Relaxed structures: GeO2

In GeO2, every Ge atom was replaced by Si, Ti or Sn. Each began in the structure of GeO2, and the atoms and the lattice relaxed within its symmetry.

GeO2 (Pna21), relaxed in vdW-DF3-opt2 (Quantum ESPRESSO):
{"group": "Pna2_1", "cell": {"a": 5.073, "b": 7.041, "c": 4.976}, "sites": [["Ge", "4a", 0.0799, 0.1238, 0.9982], ["O", "4a", 0.0324, 0.0876, 0.3472], ["O", "4a", 0.0876, 0.6638, 0.4115]]}

GeO2 (Pna21), relaxed in HISS (our DFT code):
{"group": "Pna2_1", "cell": {"a": 5.244, "b": 7.23, "c": 5.143}, "sites": [["Ge", "4a", 0.0545, 0.1251, 0.001], ["O", "4a", 0.0229, 0.0705, 0.3263], ["O", "4a", 0.1356, 0.6865, 0.4296]]}

GeO2 (Pna21), relaxed in AM05 (SIESTA):
{"group": "Pna2_1", "cell": {"a": 5.158, "b": 7.161, "c": 5.025}, "sites": [["Ge", "4a", 0.0664, 0.125, 0.9991], ["O", "4a", 0.0303, 0.0876, 0.3476], ["O", "4a", 0.1059, 0.669, 0.4103]]}

SiO2 (Pna21), relaxed in HSE06 (our DFT code) (doubtful: two programs disagree under PBEsol):
{"group": "Pna2_1", "cell": {"a": 5.112, "b": 7.096, "c": 5.063}, "sites": [["O", "4a", 0.0109, 0.0466, 0.2995], ["O", "4a", 0.1777, 0.7107, 0.4552], ["Si", "4a", 0.0346, 0.125, 0.0021]]}

SiO2 (Pna21), relaxed in vdW-DF3-opt2 (Quantum ESPRESSO):
{"group": "Pna2_1", "cell": {"a": 4.998, "b": 6.849, "c": 4.967}, "sites": [["O", "4a", 0.0222, 0.0629, 0.3166], ["O", "4a", 0.1365, 0.6882, 0.4387], ["Si", "4a", 0.0558, 0.1247, 0.0016]]}

SiO2 (Pna21), relaxed in r2SCAN+rVV10 (our DFT code):
{"group": "Pna2_1", "cell": {"a": 4.976, "b": 6.838, "c": 4.954}, "sites": [["O", "4a", 0.0206, 0.0596, 0.313], ["O", "4a", 0.1407, 0.6909, 0.4422], ["Si", "4a", 0.0539, 0.1247, 0.0017]]}

TiO2 (Pna21), relaxed in HSE06 (our DFT code):
{"group": "Pna2_1", "cell": {"a": 5.877, "b": 8.311, "c": 5.876}, "sites": [["O", "4a", 0, 0.002, 0.7503], ["O", "4a", 0.2482, 0.7491, 0.5043], ["Ti", "4a", 0.0009, 0.125, 0.0023]]}

TiO2 (Pna21), relaxed in r2SCAN (our DFT code):
{"group": "Pna2_1", "cell": {"a": 5.901, "b": 8.346, "c": 5.901}, "sites": [["O", "4a", 0, 0.001, 0.7513], ["O", "4a", 0.2483, 0.7492, 0.5033], ["Ti", "4a", 0.0008, 0.125, 0.0023]]}

TiO2 (Pna21), relaxed in vdW-DF3-opt2 (Quantum ESPRESSO):
{"group": "Pna2_1", "cell": {"a": 5.922, "b": 8.32, "c": 5.88}, "sites": [["O", "4a", 0.0007, 0.0209, 0.7314], ["O", "4a", 0.2403, 0.7451, 0.5232], ["Ti", "4a", 0.0049, 0.1251, 0.0023]]}

TiO2 (Pna21), relaxed in r2SCAN+rVV10 (our DFT code):
{"group": "Pna2_1", "cell": {"a": 5.895, "b": 8.296, "c": 5.864}, "sites": [["O", "4a", 0.0006, 0.0185, 0.7338], ["O", "4a", 0.2408, 0.7454, 0.5208], ["Ti", "4a", 0.0046, 0.1251, 0.0023]]}

TiO2 (Pna21), relaxed in HISS (our DFT code):
{"group": "Pna2_1", "cell": {"a": 5.856, "b": 8.282, "c": 5.856}, "sites": [["O", "4a", 0, 0.9995, 0.7528], ["O", "4a", 0.2493, 0.7496, 0.5018], ["Ti", "4a", 0.0004, 0.125, 0.0023]]}

TiO2 (Pna21), relaxed in AM05 (SIESTA):
{"group": "Pna2_1", "cell": {"a": 5.907, "b": 8.352, "c": 5.906}, "sites": [["O", "4a", 0, 0.0035, 0.7488], ["O", "4a", 0.2475, 0.7488, 0.5058], ["Ti", "4a", 0.0012, 0.125, 0.0023]]}

TiO2 (Pna21), held on the lattice of GeO2, relaxed in HSE06 (our DFT code):
{"group": "Pna2_1", "cell": {"a": 5.237, "b": 7.225, "c": 5.129}, "sites": [["O", "4a", 0.0347, 0.0766, 0.3354], ["O", "4a", 0.0721, 0.6689, 0.4234], ["Ti", "4a", 0.0978, 0.1222, 0.9981]]}

TiO2 (Pna21), held on the lattice of GeO2, relaxed in PBEsol (our DFT code):
{"group": "Pna2_1", "cell": {"a": 5.161, "b": 7.168, "c": 5.05}, "sites": [["O", "4a", 0.0397, 0.082, 0.3424], ["O", "4a", 0.0595, 0.664, 0.4177], ["Ti", "4a", 0.104, 0.1211, 0.9968]]}

TiO2 (Pna21), held on the lattice of GeO2, relaxed in r2SCAN (our DFT code):
{"group": "Pna2_1", "cell": {"a": 5.147, "b": 7.118, "c": 5.052}, "sites": [["O", "4a", 0.0378, 0.0833, 0.3428], ["O", "4a", 0.0517, 0.6624, 0.4166], ["Ti", "4a", 0.1099, 0.1201, 0.9974]]}

TiO2 (Pna21), held on the lattice of GeO2, relaxed in vdW-DF3-opt2 (Quantum ESPRESSO):
{"group": "Pna2_1", "cell": {"a": 5.074, "b": 7.04, "c": 4.976}, "sites": [["O", "4a", 0.0365, 0.6577, 0.4104], ["O", "4a", 0.0399, 0.0893, 0.3497], ["Ti", "4a", 0.1188, 0.1184, 0.9968]]}

TiO2 (Pna21), held on the lattice of GeO2, relaxed in r2SCAN+rVV10 (our DFT code):
{"group": "Pna2_1", "cell": {"a": 5.068, "b": 6.996, "c": 4.977}, "sites": [["O", "4a", 0.0348, 0.6583, 0.4114], ["O", "4a", 0.0367, 0.0886, 0.3478], ["Ti", "4a", 0.1213, 0.118, 0.9977]]}
